Relaxed structures: ZrTiPd2Si4

The amount of Ge in ZrTiPd2Si4 was varied, by putting it in place of one Si atom (site 4 of 4) in cells of 32, 16 and 8 atoms. In each cell the atoms and the lattice relaxed.

ZrTiPd2Si4 (Pm), relaxed in r2SCAN (VASP):
{"group": "Pm", "cell": {"a": 4.846, "b": 3.707, "c": 6.976, "beta": 90.27}, "sites": [["Pd", "1a", 0.6345, 0, 0.6501], ["Pd", "1a", 0.8743, 0, 0.1765], ["Si", "1a", 0.1463, 0, 0.5402], ["Si", "1a", 0.359, 0, 0.0669], ["Si", "1b", 0.6494, 0.5, 0.9655], ["Si", "1b", 0.8441, 0.5, 0.445], ["Ti", "1b", 0.3552, 0.5, 0.3302], ["Zr", "1b", 0.1373, 0.5, 0.8256]]}

Ge substituting for Si (site 4 of 4) in ZrTiPd2Si4 (Pm), 6.25% Ge, relaxed in r2SCAN (VASP):
32
Lattice="-4.8976 0 -7.0483 4.8212 0 -6.9925 4.8594 -7.4036 0.0279" pbc="T T T"
Zr 0.594 -1.848 -12.817
Pd 3.033 -3.7 -11.542
Si 5.515 -7.4 -10.792
Si 0.663 -3.696 -10.812
Si 4.049 -5.553 -10.11
Si -0.806 -1.845 -10.147
Ti 1.661 -5.553 -9.334
Ti 6.526 -5.553 -9.302
Ti 1.669 -1.848 -9.339
Pd -0.675 -3.694 -8.268
Pd 4.219 -3.655 -8.274
Pd -0.641 -0.047 -8.301
Si 1.677 -3.687 -7.512
Si 6.555 -3.696 -7.458
Si -3.182 -0.015 -7.54
Si 1.696 -0.006 -7.486
Si 7.976 -5.553 -6.773
Si 3.112 -1.862 -6.763
Si -1.747 -1.84 -6.79
Ge 3.136 -5.553 -6.684
Zr 0.611 -5.553 -5.798
Zr 0.632 -1.854 -5.797
Zr 5.535 -5.553 -5.741
Pd 3.073 -3.677 -4.489
Pd -1.786 -0.025 -4.517
Pd 3.071 -0.002 -4.522
Si 0.693 -3.705 -3.8
Si 0.701 -0.006 -3.791
Si 4.087 -5.553 -3.099
Si -0.768 -1.856 -3.127
Ti 1.707 -1.854 -2.319
Pd -0.636 -0.008 -1.248

Ge substituting for Si (site 4 of 4) in ZrTiPd2Si4 (Pm), 6.25% Ge, relaxed in PBEsol (VASP):
32
Lattice="-4.8592 0 -6.77 4.8497 0 -6.7625 4.8545 -7.4614 0.0037" pbc="T T T"
Zr 0.663 -1.861 -12.341
Pd 3.055 -3.732 -11.269
Si 5.559 -7.458 -10.395
Si 0.713 -3.723 -10.392
Si 4.069 -5.596 -9.77
Si -0.782 -1.858 -9.781
Ti 1.714 -5.596 -8.984
Ti 6.579 -5.596 -8.966
Ti 1.724 -1.864 -8.98
Pd -0.633 -3.722 -7.987
Pd 4.275 -3.69 -8.009
Pd -0.579 -0.041 -8.013
Si 1.701 -3.719 -7.221
Si 6.595 -3.724 -7.179
Si -3.153 -0.012 -7.225
Si 1.74 -0.007 -7.182
Ge 3.187 -5.596 -6.465
Si 8.024 -5.596 -6.519
Si 3.16 -1.889 -6.497
Si -1.694 -1.842 -6.501
Zr 0.662 -5.596 -5.575
Zr 0.668 -1.87 -5.574
Zr 5.555 -5.596 -5.546
Pd 7.914 -7.46 -4.499
Pd 3.064 -3.686 -4.435
Pd -1.791 -0.044 -4.438
Si 0.71 -3.734 -3.633
Si 0.718 -0.007 -3.626
Si 4.07 -5.596 -3.016
Si -0.777 -1.873 -3.015
Ti 1.729 -1.867 -2.214
Pd -0.629 -0.008 -1.22

Ge substituting for Si (site 4 of 4) in ZrTiPd2Si4 (Pm), 12.5% Ge, relaxed in r2SCAN (VASP):
16
Lattice="-4.8723 3.7001 -0.0432 4.8723 3.7001 0.0432 -0.0592 -3.7001 -7.0537" pbc="T T T"
Si -1.774 -1.85 -6.878
Ge -1.754 1.85 -6.736
Zr 0.588 -1.85 -5.825
Zr 0.66 1.85 -5.802
Pd -1.795 -0.022 -4.525
Pd 3.078 0.022 -4.482
Si 0.694 -0.003 -3.816
Si 0.694 3.703 -3.816
Si -0.782 1.85 -3.157
Si 4.098 1.85 -3.074
Ti -3.18 1.85 -2.369
Ti 1.699 1.85 -2.323
Pd -0.625 0.045 -1.298
Pd -0.625 3.656 -1.298
Si -3.16 3.689 -0.536
Si 1.712 3.711 -0.493

Ge substituting for Si (site 4 of 4) in ZrTiPd2Si4 (Pm), 12.5% Ge, relaxed in PBEsol (VASP):
16
Lattice="-4.8654 3.7215 -0.0217 4.8654 3.7215 0.0217 -0.0301 -3.7215 -6.821" pbc="T T T"
Si -1.721 -1.861 -6.579
Ge -1.702 1.861 -6.515
Zr 0.638 -1.861 -5.621
Zr 0.681 1.861 -5.601
Pd -1.796 -0.05 -4.467
Pd 3.069 0.05 -4.446
Si 0.708 -0.004 -3.665
Si 0.708 3.725 -3.665
Si -0.798 1.861 -3.075
Si 4.085 1.861 -2.979
Ti -3.153 1.861 -2.257
Ti 1.711 1.861 -2.23
Pd -0.612 0.055 -1.268
Pd -0.612 3.667 -1.268
Si -3.156 3.707 -0.477
Si 1.709 3.736 -0.455

Ge substituting for Si (site 4 of 4) in ZrTiPd2Si4 (Pm), 25% Ge, relaxed in r2SCAN (VASP):
8
Lattice="0 -3.7029 0 -4.9057 0 -0.0717 -0.0986 0 -7.0779" pbc="T T T"
Ge -1.806 -1.851 -6.806
Zr -4.308 -1.851 -5.893
Pd -1.821 0 -4.515
Si -4.222 0 -3.898
Si -0.799 -1.851 -3.149
Ti -3.218 -1.851 -2.398
Pd -0.63 0 -1.36
Si -3.215 0 -0.58

Ge substituting for Si (site 4 of 4) in ZrTiPd2Si4 (Pm), 25% Ge, relaxed in PBEsol (VASP):
8
Lattice="0 -3.7187 0 -4.8875 0 -0.0524 -0.0732 0 -6.8857" pbc="T T T"
Ge -1.752 -1.859 -6.605
Zr -4.257 -1.859 -5.704
Pd -1.815 0 -4.456
Si -4.189 0 -3.753
Si -0.806 -1.859 -3.07
Ti -3.194 -1.859 -2.302
Pd -0.619 0 -1.334
Si -3.209 0 -0.529
